Relaxed structures: ScTaO4

Films of ScTaO4 with (001) faces were cut to different thicknesses. Each has the bulk's composition, and bare surfaces. Indices refer to the conventional cell of the ordered crystal (P2/c). The in-plane lattice was held at the bulk's, and all atoms relaxed.

The (001) surface of ScTaO4 (P2/c), 5.1 Å film, relaxed in PBEsol (VASP):
12
Lattice="5.6789 0 0 0 4.8038 0 0 0 17.4329" pbc="T T F"
O 2.428 0.01 6.608
O 5.233 0.029 6.649
Ta 3.845 0.825 7.53
Sc 0.991 3.768 7.507
O 4.853 2.463 8.051
O 2.094 2.112 8.226
O 3.585 0.023 9.206
O 0.826 4.476 9.381
Ta 1.834 1.311 9.902
Sc 4.687 3.171 9.926
O 0.446 2.106 10.783
O 3.251 2.125 10.825

The (001) surface of ScTaO4 (P2/c), 7.7 Å film, relaxed in PBEsol (VASP):
18
Lattice="5.6789 0 0 0 4.8038 0 0 0 19.9839" pbc="T T F"
O 2.353 0.037 6.615
O 5.151 0.032 6.647
Sc 0.92 3.662 7.4
Ta 3.777 0.902 7.516
O 4.88 2.47 8.082
O 2.15 2.102 8.356
O 3.514 0.016 9.162
O 0.675 4.574 9.193
Ta 1.835 1.036 9.992
Sc 4.767 3.438 9.992
O 3.514 2.056 10.821
O 0.675 2.302 10.791
O 2.15 4.773 11.628
O 4.88 4.406 11.902
Ta 3.777 1.17 12.467
Sc 0.92 3.214 12.584
O 5.151 2.04 13.337
O 2.353 2.035 13.369

The (001) surface of ScTaO4 (P2/c), 10.2 Å film, relaxed in PBEsol (VASP):
24
Lattice="5.6789 0 0 0 4.8038 0 0 0 22.5349" pbc="T T F"
O 5.2 0 6.633
O 2.399 0.087 6.6
Sc 0.998 3.712 7.432
Ta 3.845 0.876 7.514
O 4.962 2.447 8.061
O 2.237 2.146 8.366
O 3.564 0.005 9.153
O 0.731 4.594 9.215
Sc 4.746 3.31 9.926
Ta 1.867 1.139 9.988
O 0.662 2.305 10.82
O 3.464 2.041 10.926
O 2.214 4.77 11.609
O 5.017 4.507 11.715
Ta 3.812 0.869 12.546
Sc 0.933 3.502 12.609
O 4.948 2.218 13.319
O 2.115 2.003 13.382
O 3.442 4.666 14.168
O 0.717 4.365 14.474
Ta 1.834 1.132 15.02
Sc 4.681 3.099 15.103
O 3.28 1.921 15.935
O 0.479 2.008 15.902
